Relaxed structures: HfGeO4

In HfGeO4, one Hf atom in 10 was replaced by Re or Ir. All runs used one cell of 60 atoms, in which the atoms and the lattice relaxed.

Re substituting for Hf in HfGeO4 (I41/a), 1 in 10, spin-polarized, relaxed in HSE06:
{"group": "I-4", "cell": {"a": 10.836, "c": 10.443}, "sites": [["Ge", "2a", 0, 0, 0], ["Ge", "2c", 0, 0.5, 0.25], ["Ge", "8g", 0.0995, 0.2036, 0.751], ["Ge", "8g", 0.0999, 0.6986, 0.5032], ["Hf", "2b", 0, 0, 0.5], ["Hf", "8g", 0.0988, 0.2, 0.2507], ["Hf", "8g", 0.1001, 0.7004, 0.9995], ["O", "8g", 0.0217, 0.8724, 0.6692], ["O", "8g", 0.0224, 0.3715, 0.5911], ["O", "8g", 0.0265, 0.821, 0.4202], ["O", "8g", 0.0276, 0.3255, 0.8375], ["O", "8g", 0.0711, 0.378, 0.3345], ["O", "8g", 0.0725, 0.8775, 0.9179], ["O", "8g", 0.0778, 0.3282, 0.0829], ["O", "8g", 0.0791, 0.8276, 0.1682], ["O", "8g", 0.2226, 0.7738, 0.5818], ["O", "8g", 0.2231, 0.2742, 0.6691], ["Re", "2d", 0, 0.5, 0.75]]}

Re substituting for Hf in HfGeO4 (I41/a), 1 in 10, spin-polarized, relaxed in PBEsol:
{"group": "I-4", "cell": {"a": 10.841, "c": 10.416}, "sites": [["Ge", "2a", 0, 0, 0], ["Ge", "2c", 0, 0.5, 0.25], ["Ge", "8g", 0.0995, 0.2039, 0.7506], ["Ge", "8g", 0.1, 0.6981, 0.5035], ["Hf", "2b", 0, 0, 0.5], ["Hf", "8g", 0.0985, 0.1999, 0.2509], ["Hf", "8g", 0.1003, 0.7007, 0.9998], ["O", "8g", 0.0228, 0.8725, 0.6683], ["O", "8g", 0.024, 0.3711, 0.5933], ["O", "8g", 0.027, 0.822, 0.4194], ["O", "8g", 0.0285, 0.327, 0.8393], ["O", "8g", 0.0704, 0.3768, 0.3361], ["O", "8g", 0.072, 0.8763, 0.9168], ["O", "8g", 0.0765, 0.3281, 0.0843], ["O", "8g", 0.0782, 0.8279, 0.1674], ["O", "8g", 0.2237, 0.7742, 0.5825], ["O", "8g", 0.2246, 0.2744, 0.6684], ["Re", "2d", 0, 0.5, 0.75]]}

Re substituting for Hf in HfGeO4 (I41/a), 1 in 10, spin-polarized, relaxed in r2SCAN:
{"group": "I-4", "cell": {"a": 10.845, "c": 10.459}, "sites": [["Ge", "2a", 0, 0, 0], ["Ge", "2c", 0, 0.5, 0.25], ["Ge", "8g", 0.0996, 0.2034, 0.7508], ["Ge", "8g", 0.1001, 0.6986, 0.5031], ["Hf", "2b", 0, 0, 0.5], ["Hf", "8g", 0.0988, 0.2, 0.2507], ["Hf", "8g", 0.1001, 0.7005, 0.9997], ["O", "8g", 0.022, 0.8726, 0.6693], ["O", "8g", 0.0227, 0.3714, 0.5907], ["O", "8g", 0.0267, 0.8213, 0.4202], ["O", "8g", 0.0277, 0.3252, 0.8378], ["O", "8g", 0.0712, 0.3777, 0.3344], ["O", "8g", 0.0727, 0.8774, 0.9181], ["O", "8g", 0.0776, 0.3281, 0.083], ["O", "8g", 0.0788, 0.8276, 0.1684], ["O", "8g", 0.2229, 0.7741, 0.5815], ["O", "8g", 0.2234, 0.2743, 0.6693], ["Re", "2d", 0, 0.5, 0.75]]}

Re substituting for Hf in HfGeO4 (I41/a), 1 in 10, spin-polarized, relaxed in r2SCAN+rVV10:
{"group": "I-4", "cell": {"a": 10.824, "c": 10.424}, "sites": [["Ge", "2a", 0, 0, 0], ["Ge", "2c", 0, 0.5, 0.25], ["Ge", "8g", 0.0995, 0.2035, 0.7508], ["Ge", "8g", 0.1001, 0.6985, 0.503], ["Hf", "2b", 0, 0, 0.5], ["Hf", "8g", 0.0988, 0.2, 0.2508], ["Hf", "8g", 0.1002, 0.7005, 0.9997], ["O", "8g", 0.0221, 0.8725, 0.6689], ["O", "8g", 0.0229, 0.3712, 0.5911], ["O", "8g", 0.0268, 0.8214, 0.4199], ["O", "8g", 0.028, 0.3253, 0.8382], ["O", "8g", 0.0709, 0.3777, 0.3349], ["O", "8g", 0.0726, 0.8773, 0.9177], ["O", "8g", 0.0775, 0.3281, 0.0834], ["O", "8g", 0.0788, 0.8276, 0.168], ["O", "8g", 0.2229, 0.7741, 0.5818], ["O", "8g", 0.2235, 0.2743, 0.669], ["Re", "2d", 0, 0.5, 0.75]]}

Ir substituting for Hf in HfGeO4 (I41/a), 1 in 10, spin-polarized, relaxed in HSE06:
{"group": "C2", "cell": {"a": 15.303, "b": 10.568, "c": 10.762, "beta": 134.58}, "sites": [["Ge", "2a", 0, 0.9521, 0], ["Ge", "2b", 0, 0.6982, 0.5], ["Ge", "4c", 0.0975, 0.4528, 0.3895], ["Ge", "4c", 0.1077, 0.198, 0.9066], ["Ge", "4c", 0.201, 0.9557, 0.8006], ["Ge", "4c", 0.2032, 0.705, 0.302], ["Hf", "2b", 0, 0.2039, 0.5], ["Hf", "4c", 0.0979, 0.9501, 0.399], ["Hf", "4c", 0.0997, 0.7, 0.9055], ["Hf", "4c", 0.1982, 0.4507, 0.7965], ["Hf", "4c", 0.2066, 0.1983, 0.309], ["Ir", "2a", 0, 0.4079, 0], ["O", "4c", 0.0205, 0.2764, 0.1445], ["O", "4c", 0.022, 0.5226, 0.183], ["O", "4c", 0.0229, 0.3702, 0.6551], ["O", "4c", 0.0271, 0.1217, 0.7062], ["O", "4c", 0.0692, 0.6167, 0.6949], ["O", "4c", 0.0737, 0.0322, 0.1969], ["O", "4c", 0.0781, 0.8718, 0.7499], ["O", "4c", 0.0782, 0.7804, 0.252], ["O", "4c", 0.1214, 0.7818, 0.5498], ["O", "4c", 0.1226, 0.8717, 0.0504], ["O", "4c", 0.1242, 0.0338, 0.6012], ["O", "4c", 0.1441, 0.6265, 0.1166], ["O", "4c", 0.1688, 0.5341, 0.5869], ["O", "4c", 0.173, 0.2883, 0.6431], ["O", "4c", 0.1756, 0.119, 0.1008], ["O", "4c", 0.1805, 0.3667, 0.1528], ["O", "4c", 0.2218, 0.3677, 0.4474], ["O", "4c", 0.2245, 0.2838, 0.95], ["O", "4c", 0.2283, 0.1184, 0.5073], ["O", "4c", 0.2305, 0.5342, 0.0044]]}

Ir substituting for Hf in HfGeO4 (I41/a), 1 in 10, spin-polarized, relaxed in PBEsol:
{"group": "C2", "cell": {"a": 15.316, "b": 10.534, "c": 10.767, "beta": 134.6}, "sites": [["Ge", "2a", 0, 0.9519, 0], ["Ge", "2b", 0, 0.6988, 0.5], ["Ge", "4c", 0.0972, 0.4536, 0.3885], ["Ge", "4c", 0.1087, 0.1979, 0.9074], ["Ge", "4c", 0.201, 0.9571, 0.8006], ["Ge", "4c", 0.2034, 0.7053, 0.302], ["Hf", "2b", 0, 0.204, 0.5], ["Hf", "4c", 0.0977, 0.9502, 0.3988], ["Hf", "4c", 0.1001, 0.7002, 0.9056], ["Hf", "4c", 0.1982, 0.4507, 0.7958], ["Hf", "4c", 0.2061, 0.1985, 0.3085], ["Ir", "2a", 0, 0.4075, 0], ["O", "4c", 0.0199, 0.5238, 0.1788], ["O", "4c", 0.022, 0.2766, 0.1482], ["O", "4c", 0.0241, 0.3695, 0.6566], ["O", "4c", 0.0275, 0.1205, 0.7053], ["O", "4c", 0.0686, 0.6158, 0.6956], ["O", "4c", 0.0737, 0.033, 0.1979], ["O", "4c", 0.077, 0.7809, 0.2506], ["O", "4c", 0.0774, 0.8708, 0.7492], ["O", "4c", 0.1227, 0.7833, 0.5516], ["O", "4c", 0.1234, 0.0349, 0.599], ["O", "4c", 0.1237, 0.8698, 0.0525], ["O", "4c", 0.1471, 0.6236, 0.1182], ["O", "4c", 0.1685, 0.5353, 0.5877], ["O", "4c", 0.1716, 0.2895, 0.6411], ["O", "4c", 0.1755, 0.1174, 0.1022], ["O", "4c", 0.1791, 0.3647, 0.1487], ["O", "4c", 0.2228, 0.3675, 0.4478], ["O", "4c", 0.2258, 0.2852, 0.9504], ["O", "4c", 0.229, 0.1171, 0.507], ["O", "4c", 0.2314, 0.5361, 0.0032]]}

Ir substituting for Hf in HfGeO4 (I41/a), 1 in 10, spin-polarized, relaxed in r2SCAN:
{"group": "C2", "cell": {"a": 15.322, "b": 10.575, "c": 10.773, "beta": 134.6}, "sites": [["Ge", "2a", 0, 0.9521, 0], ["Ge", "2b", 0, 0.6984, 0.5], ["Ge", "4c", 0.0976, 0.4529, 0.3899], ["Ge", "4c", 0.1079, 0.1981, 0.9067], ["Ge", "4c", 0.2005, 0.9554, 0.8003], ["Ge", "4c", 0.2031, 0.7048, 0.3019], ["Hf", "2b", 0, 0.2038, 0.5], ["Hf", "4c", 0.0982, 0.9503, 0.3991], ["Hf", "4c", 0.0994, 0.6999, 0.9051], ["Hf", "4c", 0.1984, 0.4506, 0.7967], ["Hf", "4c", 0.2065, 0.1984, 0.3087], ["Ir", "2a", 0, 0.4086, 0], ["O", "4c", 0.0209, 0.2764, 0.1458], ["O", "4c", 0.0219, 0.5239, 0.1839], ["O", "4c", 0.0232, 0.3703, 0.6552], ["O", "4c", 0.0272, 0.1217, 0.7059], ["O", "4c", 0.0695, 0.6169, 0.6952], ["O", "4c", 0.0737, 0.0323, 0.1971], ["O", "4c", 0.0775, 0.8717, 0.7495], ["O", "4c", 0.0781, 0.7806, 0.2518], ["O", "4c", 0.1216, 0.7818, 0.55], ["O", "4c", 0.1228, 0.8716, 0.0506], ["O", "4c", 0.1242, 0.0338, 0.6009], ["O", "4c", 0.1434, 0.626, 0.1159], ["O", "4c", 0.1691, 0.5339, 0.5878], ["O", "4c", 0.1729, 0.2879, 0.6431], ["O", "4c", 0.1755, 0.1188, 0.1008], ["O", "4c", 0.181, 0.366, 0.1527], ["O", "4c", 0.2219, 0.3681, 0.4473], ["O", "4c", 0.225, 0.2836, 0.9501], ["O", "4c", 0.2282, 0.1186, 0.5069], ["O", "4c", 0.2304, 0.534, 0.0042]]}

Ir substituting for Hf in HfGeO4 (I41/a), 1 in 10, spin-polarized, relaxed in r2SCAN+rVV10:
{"group": "C2", "cell": {"a": 15.29, "b": 10.531, "c": 10.755, "beta": 134.6}, "sites": [["Ge", "2a", 0, 0.9521, 0], ["Ge", "2b", 0, 0.6985, 0.5], ["Ge", "4c", 0.0975, 0.4531, 0.3898], ["Ge", "4c", 0.1079, 0.1981, 0.9066], ["Ge", "4c", 0.2005, 0.9556, 0.8003], ["Ge", "4c", 0.2029, 0.7045, 0.3017], ["Hf", "2b", 0, 0.2038, 0.5], ["Hf", "4c", 0.0983, 0.9503, 0.3992], ["Hf", "4c", 0.0994, 0.6999, 0.905], ["Hf", "4c", 0.1984, 0.4506, 0.7966], ["Hf", "4c", 0.2063, 0.1985, 0.3085], ["Ir", "2a", 0, 0.4091, 0], ["O", "4c", 0.0209, 0.2768, 0.1461], ["O", "4c", 0.0218, 0.5244, 0.1837], ["O", "4c", 0.0232, 0.3698, 0.6552], ["O", "4c", 0.0271, 0.1212, 0.7058], ["O", "4c", 0.0693, 0.6165, 0.6951], ["O", "4c", 0.0737, 0.0327, 0.1971], ["O", "4c", 0.0776, 0.8712, 0.7496], ["O", "4c", 0.0781, 0.7809, 0.2519], ["O", "4c", 0.1217, 0.7823, 0.5502], ["O", "4c", 0.1228, 0.8711, 0.0507], ["O", "4c", 0.1241, 0.0342, 0.6009], ["O", "4c", 0.1434, 0.625, 0.116], ["O", "4c", 0.1689, 0.5343, 0.5878], ["O", "4c", 0.1731, 0.2882, 0.6431], ["O", "4c", 0.1753, 0.1185, 0.1007], ["O", "4c", 0.1809, 0.3658, 0.1526], ["O", "4c", 0.2219, 0.3678, 0.4472], ["O", "4c", 0.225, 0.284, 0.9501], ["O", "4c", 0.2284, 0.118, 0.5071], ["O", "4c", 0.2307, 0.5345, 0.0043]]}
